Relaxed structures: Hg3ZnTe4

In Hg3ZnTe4, one Hg atom in 12 (site 1 of 2) was replaced by Cu or Cd. All runs used one cell of 32 atoms, in which the atoms and the lattice relaxed.

Hg3ZnTe4 (I-42m), relaxed in PBEsol (VASP):
{"group": "I-42m", "cell": {"a": 6.456, "c": 12.621}, "sites": [["Hg", "2a", 0, 0, 0], ["Hg", "4d", 0, 0.5, 0.25], ["Te", "8i", 0.2377, 0.2377, 0.6195], ["Zn", "2b", 0, 0, 0.5]]}

Cu substituting for Hg (site 1 of 2) in Hg3ZnTe4 (I-42m), 1 in 12, relaxed in r2SCAN (our DFT code):
{"group": "I-4m2", "cell": {"a": 9.08, "c": 25.478}, "sites": [["Cu", "2a", 0, 0, 0], ["Hg", "2b", 0, 0, 0.5], ["Hg", "2c", 0, 0.5, 0.25], ["Hg", "2d", 0, 0.5, 0.75], ["Hg", "16j", 0.24, 0.2488, 0.1226], ["Te", "8i", 0, 0.2358, 0.8096], ["Te", "8i", 0, 0.2396, 0.3117], ["Te", "8i", 0, 0.245, 0.0533], ["Te", "8i", 0, 0.2632, 0.5603], ["Zn", "4e", 0, 0, 0.2518], ["Zn", "4f", 0, 0.5, 0.0009]]}

Cu substituting for Hg (site 1 of 2) in Hg3ZnTe4 (I-42m), 1 in 12, relaxed in PBEsol (VASP):
{"group": "I-4m2", "cell": {"a": 9.015, "c": 25.229}, "sites": [["Cu", "2a", 0, 0, 0], ["Hg", "2b", 0, 0, 0.5], ["Hg", "2c", 0, 0.5, 0.25], ["Hg", "2d", 0, 0.5, 0.75], ["Hg", "16j", 0.2406, 0.2486, 0.1226], ["Te", "8i", 0, 0.2361, 0.8097], ["Te", "8i", 0, 0.24, 0.3118], ["Te", "8i", 0, 0.244, 0.0532], ["Te", "8i", 0, 0.2631, 0.5603], ["Zn", "4e", 0, 0, 0.2519], ["Zn", "4f", 0, 0.5, 0.0012]]}

Cd substituting for Hg (site 1 of 2) in Hg3ZnTe4 (I-42m), 1 in 12, relaxed in r2SCAN (our DFT code):
{"group": "I-4m2", "cell": {"a": 9.181, "c": 25.518}, "sites": [["Cd", "2a", 0, 0, 0], ["Hg", "2b", 0, 0, 0.5], ["Hg", "2c", 0, 0.5, 0.25], ["Hg", "2d", 0, 0.5, 0.75], ["Hg", "16j", 0.2499, 0.25, 0.875], ["Te", "8i", 0, 0.2371, 0.8096], ["Te", "8i", 0, 0.2373, 0.3098], ["Te", "8i", 0, 0.2622, 0.0595], ["Te", "8i", 0, 0.2628, 0.5597], ["Zn", "4e", 0, 0, 0.2501], ["Zn", "4f", 0, 0.5, 0.0002]]}

Cd substituting for Hg (site 1 of 2) in Hg3ZnTe4 (I-42m), 1 in 12, relaxed in PBEsol (VASP):
{"group": "I-4m2", "cell": {"a": 9.125, "c": 25.261}, "sites": [["Cd", "2a", 0, 0, 0], ["Hg", "2b", 0, 0, 0.5], ["Hg", "2c", 0, 0.5, 0.25], ["Hg", "2d", 0, 0.5, 0.75], ["Hg", "16j", 0.2499, 0.2499, 0.125], ["Te", "8i", 0, 0.2376, 0.8097], ["Te", "8i", 0, 0.2378, 0.3098], ["Te", "8i", 0, 0.262, 0.0595], ["Te", "8i", 0, 0.2623, 0.5598], ["Zn", "4e", 0, 0, 0.2501], ["Zn", "4f", 0, 0.5, 0]]}
